Relaxed structures: H4CoO2Cl2

The amount of Te in H4CoO2Cl2 was varied, by putting it in place of one Cl atom in cells of 36 and 18 atoms. In each cell the atoms and the lattice relaxed.

H4CoO2Cl2 (C2/m), spin-polarized, relaxed in r2SCAN (VASP):
{"group": "C2/m", "cell": {"a": 7.403, "b": 8.38, "c": 3.522, "beta": 99.1}, "sites": [["Cl", "4i", 0.2364, 0, 0.5761], ["Co", "2a", 0, 0, 0], ["H", "8j", 0.0918, 0.3072, 0.1501], ["O", "4g", 0, 0.2389, 0]]}

H4CoO2Cl2 (C2/m), spin-polarized, relaxed in PBEsol (VASP):
{"group": "C2/m", "cell": {"a": 7.498, "b": 8.171, "c": 3.519, "beta": 101.45}, "sites": [["Cl", "4i", 0.2297, 0, 0.5942], ["Co", "2a", 0, 0, 0], ["H", "8j", 0.0957, 0.3117, 0.1531], ["O", "4g", 0, 0.2405, 0]]}

Te substituting for Cl in H4CoO2Cl2 (C2/m), 12.5% Te, spin-polarized, relaxed in r2SCAN (VASP):
36
Lattice="7.6167 0 0.0731 0 -8.538 0 -2.5413 4.269 -6.9434" pbc="T T T"
Co 1.275 0 -6.874
H -2.011 -1.661 -6.532
H -2.011 1.661 -6.532
H 1.913 -2.582 -6.409
H 1.913 2.582 -6.409
Cl 2.928 -4.269 -5.454
Cl -0.69 0 -5.466
Te -1.085 -4.269 -4.855
Cl 2.754 0 -4.918
H 3.77 -1.69 -3.956
H 3.77 1.69 -3.956
H 0.204 -5.995 -3.91
H 0.204 -2.543 -3.91
Co 4.303 -4.269 -3.397
O 0.799 -1.958 -3.378
Co 0.735 0 -3.416
O 0.799 1.958 -3.378
O 4.238 -6.289 -3.304
O 4.238 -2.249 -3.304
H 4.95 -1.709 -2.911
H 4.95 1.709 -2.911
H 1.387 -6.013 -2.843
H 1.387 -2.525 -2.843
Cl 6.223 0 -2.021
Cl 2.335 -4.269 -1.913
Cl 5.806 -4.269 -1.495
Cl 2.04 0 -1.293
H 6.957 -5.926 -0.56
H 6.957 -2.612 -0.56
H 3.256 -6.84 -0.494
H 3.256 -1.698 -0.494
O 7.507 -6.493 0.013
O 3.887 -6.272 -0.014
O 3.887 -2.266 -0.014
O 7.507 -2.045 0.013
Co 7.528 0 0.028

Te substituting for Cl in H4CoO2Cl2 (C2/m), 25% Te, spin-polarized, relaxed in r2SCAN (VASP):
18
Lattice="3.1941 -4.369 3.4329 3.1941 4.369 3.4329 -4.6136 -4.369 3.4803" pbc="T T T"
Te 1.509 0 2.115
H -1.38 -2.596 2.934
H 2.679 -1.824 2.892
H 2.679 1.824 2.892
O -0.844 -2.043 3.532
H -0.159 -2.616 3.927
Cl 1.084 -4.369 4.806
Cl 0.644 0 5.465
H 1.814 -1.773 6.367
O -1.359 -6.782 6.932
Co 2.42 -4.369 6.882
O -1.359 -1.956 6.932
Co -1.401 0 6.892
O 2.35 -2.326 6.965
H -0.724 -6.223 7.419
H -0.724 -2.515 7.419
H 3.035 -1.753 7.36
Cl 0.388 -4.369 8.322

Te substituting for Cl in H4CoO2Cl2 (C2/m), 25% Te, spin-polarized, relaxed in PBEsol (VASP) (doubtful):
18
Lattice="2.9838 -4.1778 3.4741 2.9838 4.1778 3.4741 -4.3346 -4.1778 3.5451" pbc="T T T"
Te 1.223 0 2.14
H -1.307 -2.497 2.914
H 2.487 -1.752 2.897
H 2.487 1.752 2.896
Co -4.29 -4.178 3.545
O -0.878 -1.945 3.624
H -0.171 -2.505 4.046
Cl 0.943 -4.178 4.853
Cl 0.764 0 5.46
H 1.676 -1.681 6.388
O -1.136 -6.466 6.916
O -1.136 -1.89 6.916
Co 2.209 -4.178 7.023
O 2.106 -2.233 7.098
H 2.813 -1.673 7.52
H -0.728 -5.901 7.623
H -0.728 -2.455 7.623
Cl 0.37 -4.178 8.539
